Computed properties of CaLuS2 (P63/mmc)

CaLuS2 was built from CaYS2 (P63/mmc) by replacing Y by Lu.

How was it computed?
Structure relaxed by r2SCAN in our DFT code. Relaxed separately: PBEsol (our DFT code) and the machine-learned potential PET-OMAD-S.

Computing times, on virtual CPUs of a shared AMD EPYC server
Method | k-points | One run
r2SCAN (our DFT code) | 11×11×3 | 39 s on 1 CPU
PBEsol (our DFT code) | 11×11×3 | 23 s on 1 CPU
mBEEF (VASP) | 11×11×3 | not given
MS2 (GPAW) | 11×11×3 | not given
HSE06 (our DFT code) | 9×9×3 | 40 s on 6 CPUs
PET-OMAD-S | n/a | under 1 s on 1 CPU
One run is the wall time to compute the 8-atom cell from scratch, at fixed geometry with those k-points, plus any analysis of its bands, orbitals and charges, which differs between methods.

The formation energy's elemental references include the S8 molecule. The resistivity is only the part that phonons cause in a perfect, ordered crystal, by the Boltzmann equation with harmonic phonons and no thermal expansion. In tests, half of 74 compounds measured 1.1 to 2 times r2SCAN's value, or 1.2 to 2.1 times PBEsol's, in part from their defects. A quarter measured more, carbides often several times as much, and a few about a third less than was computed. The mean over directions is the inverse of the mean conductivity, and is near a polycrystal's value.

Where are the atoms?
data_CaLuS2
_symmetry_space_group_name_H-M 'P63/mmc'
_symmetry_Int_Tables_number 194
_cell_length_a 3.846
_cell_length_b 3.846
_cell_length_c 13.162
_cell_angle_alpha 90
_cell_angle_beta 90
_cell_angle_gamma 120
loop_
_atom_site_label
_atom_site_fract_x
_atom_site_fract_y
_atom_site_fract_z
S1 0.6667 0.3333 0.1161
Ca1 0.3333 0.6667 0.25
Lu1 0 0 0

What does the calculation predict?
Method | Formation energy (eV/atom) | Volume per atom (Å³) | Resistivity from phonons at 300 K (mean over directions), in μΩ cm | Bulk modulus (GPa)
r2SCAN | −2.240 | 21.07 | 26.6 | n/a
PBEsol | −2.058 | 20.37 | 23.5 | 81
PET-OMAD-S | −1.927 | 20.42 | n/a | 70

It has no band gap in r2SCAN, and the states at the Fermi level are mainly Lu d and Ca d. It has none in HSE06 either.

What is known of its stability?
At 0 K, r2SCAN finds no imaginary vibration in a supercell of 256 atoms.